Relaxed structures: Ir3PtAl4

One point defect at a time was put into Ir3PtAl4: Al vacancy (13-fold site); Pt vacancy. The perfect cell has 32 atoms. Its lattice was held, and the atoms relaxed.

Ir3PtAl4 (P4/mmm), relaxed in BEEF-vdW (VASP):
{"group": "P4/mmm", "cell": {"a": 2.945, "c": 13.016}, "sites": [["Al", "2h", 0.5, 0.5, 0.1212], ["Al", "2h", 0.5, 0.5, 0.3656], ["Ir", "1a", 0, 0, 0], ["Ir", "2g", 0, 0, 0.2435], ["Pt", "1b", 0, 0, 0.5]]}

A neutral Al vacancy (13-fold site) in Ir3PtAl4 (P4/mmm), 32-atom cell, relaxed in r2SCAN (our DFT code):
{"group": "I4mm", "cell": {"a": 5.842, "c": 25.715}, "sites": [["Al", "2a", 0, 0, 0.0632], ["Al", "2a", 0, 0, 0.1902], ["Al", "2a", 0, 0, 0.3132], ["Al", "2a", 0, 0, 0.5651], ["Al", "2a", 0, 0, 0.6894], ["Al", "2a", 0, 0, 0.8154], ["Al", "2a", 0, 0, 0.932], ["Al", "4b", 0, 0.5, 0.0655], ["Al", "4b", 0, 0.5, 0.1897], ["Al", "4b", 0, 0.5, 0.3126], ["Al", "4b", 0, 0.5, 0.4324], ["Ir", "8c", 0.2479, 0.2479, 0.3731], ["Ir", "8c", 0.2493, 0.2493, 0.7513], ["Ir", "8c", 0.2495, 0.2495, 0.1276], ["Pt", "8c", 0.2485, 0.2485, 0.4975]]}

A neutral Al vacancy (13-fold site) in Ir3PtAl4 (P4/mmm), 32-atom cell, relaxed in PBEsol (our DFT code):
{"group": "I4mm", "cell": {"a": 5.821, "c": 25.786}, "sites": [["Al", "2a", 0, 0, 0.0631], ["Al", "2a", 0, 0, 0.1902], ["Al", "2a", 0, 0, 0.3131], ["Al", "2a", 0, 0, 0.565], ["Al", "2a", 0, 0, 0.6893], ["Al", "2a", 0, 0, 0.8155], ["Al", "2a", 0, 0, 0.9321], ["Al", "4b", 0, 0.5, 0.0654], ["Al", "4b", 0, 0.5, 0.1897], ["Al", "4b", 0, 0.5, 0.3127], ["Al", "4b", 0, 0.5, 0.4326], ["Ir", "8c", 0.2475, 0.2475, 0.3734], ["Ir", "8c", 0.2492, 0.2492, 0.7513], ["Ir", "8c", 0.2494, 0.2494, 0.1274], ["Pt", "8c", 0.2483, 0.2483, 0.4974]]}

A neutral Al vacancy (13-fold site) in Ir3PtAl4 (P4/mmm), 32-atom cell, relaxed in BEEF-vdW (VASP):
{"group": "I4mm", "cell": {"a": 5.889, "c": 26.031}, "sites": [["Al", "2a", 0, 0, 0.0635], ["Al", "2a", 0, 0, 0.1902], ["Al", "2a", 0, 0, 0.313], ["Al", "2a", 0, 0, 0.5653], ["Al", "2a", 0, 0, 0.6894], ["Al", "2a", 0, 0, 0.8152], ["Al", "2a", 0, 0, 0.9319], ["Al", "4b", 0, 0.5, 0.0657], ["Al", "4b", 0, 0.5, 0.1897], ["Al", "4b", 0, 0.5, 0.3125], ["Al", "4b", 0, 0.5, 0.4323], ["Ir", "8c", 0.248, 0.248, 0.3731], ["Ir", "8c", 0.2492, 0.2492, 0.7512], ["Ir", "8c", 0.2495, 0.2495, 0.1275], ["Pt", "8c", 0.2488, 0.2488, 0.4978]]}

A neutral Pt vacancy in Ir3PtAl4 (P4/mmm), 32-atom cell, relaxed in r2SCAN (our DFT code):
{"group": "I4/mmm", "cell": {"a": 5.842, "c": 25.715}, "sites": [["Al", "16m", 0.2473, 0.2473, 0.0652], ["Al", "16m", 0.2493, 0.2493, 0.3114], ["Ir", "4d", 0, 0.5, 0.25], ["Ir", "4e", 0, 0, 0.1262], ["Ir", "4e", 0, 0, 0.2491], ["Ir", "4e", 0, 0, 0.3728], ["Ir", "8g", 0, 0.5, 0.1272], ["Pt", "2b", 0, 0, 0.5], ["Pt", "4c", 0, 0.5, 0]]}

A neutral Pt vacancy in Ir3PtAl4 (P4/mmm), 32-atom cell, relaxed in PBEsol (our DFT code):
{"group": "I4/mmm", "cell": {"a": 5.821, "c": 25.786}, "sites": [["Al", "16m", 0.2469, 0.2469, 0.065], ["Al", "16m", 0.249, 0.249, 0.3114], ["Ir", "4d", 0, 0.5, 0.25], ["Ir", "4e", 0, 0, 0.1261], ["Ir", "4e", 0, 0, 0.249], ["Ir", "4e", 0, 0, 0.3734], ["Ir", "8g", 0, 0.5, 0.1269], ["Pt", "2b", 0, 0, 0.5], ["Pt", "4c", 0, 0.5, 0]]}

A neutral Pt vacancy in Ir3PtAl4 (P4/mmm), 32-atom cell, relaxed in BEEF-vdW (VASP):
{"group": "I4/mmm", "cell": {"a": 5.889, "c": 26.031}, "sites": [["Al", "16m", 0.2473, 0.2473, 0.0653], ["Al", "16m", 0.2491, 0.2491, 0.3113], ["Ir", "4d", 0, 0.5, 0.25], ["Ir", "4e", 0, 0, 0.1259], ["Ir", "4e", 0, 0, 0.2489], ["Ir", "4e", 0, 0, 0.3732], ["Ir", "8g", 0, 0.5, 0.1272], ["Pt", "2b", 0, 0, 0.5], ["Pt", "4c", 0, 0.5, 0]]}
